Crystal record: LiFeSSe (P3m1)

The starting structure is that of ZnSe (P6_3mc), with Zn replaced by equal parts of Li and Fe and half of the Se replaced by S in one ordered arrangement.

We optimised the atoms and lattice with plane-wave LDA in our DFT code, keeping the symmetry. For comparison we relaxed it with the machine-learned potential PET-OMat-S and r2SCAN (our DFT code).

Computing times, on virtual CPUs of a shared Intel Xeon (Granite Rapids) server
Method | k-points | One run
LDA (our DFT code) | 11×11×5 | 27 s on 1 CPU
r2SCAN (our DFT code) | 11×11×5 | 23 s on 1 CPU
PET-OMat-S | n/a | under 1 s on 1 CPU
One run is the wall time to compute the 4-atom cell from scratch, at fixed geometry with those k-points, plus any analysis of its bands, orbitals and charges, which differs between methods.

The density of states is a broadened average over interpolated bands, and can be 20% or more from the value at the Fermi level itself. The properties listed below are for a state with no moment on Fe. The formation energy's elemental references include the S8 molecule. The Fermi velocity is from interpolated bands, which at times puts it 10 to 20% too low.

{"space_group": "P3m1 (No. 156)", "abc_angstrom": [3.509, 3.509, 6.405], "angles": [90, 90, 120], "sites": [["Li", "1b", 0.3333, 0.6667, 0.0372], ["S", "1b", 0.3333, 0.6667, 0.4079], ["Fe", "1c", 0.6667, 0.3333, 0.4805], ["Se", "1c", 0.6667, 0.3333, 0.8244]]}

At 0 K, LDA finds almost no stiffness against one strain, though LDA in the program VASP finds no imaginary vibration at the zone centre.

Property | LDA | PET-OMat-S | r2SCAN
Formation energy (eV/atom) | −0.569 | −0.483 | −0.409
Volume per atom (Å³) | 17.07 | 20.98 | 18.21
Bulk modulus (GPa) | n/a | 28 | n/a
Density of states at E_F (states/eV per atom) | 0.56 | n/a | 0.57
Highest phonon at Γ (cm⁻¹) | 459 | 331 | n/a
Mean Fermi velocity (10⁵ m/s) | 4.1 | n/a | 3.7

It has no band gap in LDA, and the states at the Fermi level are mainly Fe d and Se p.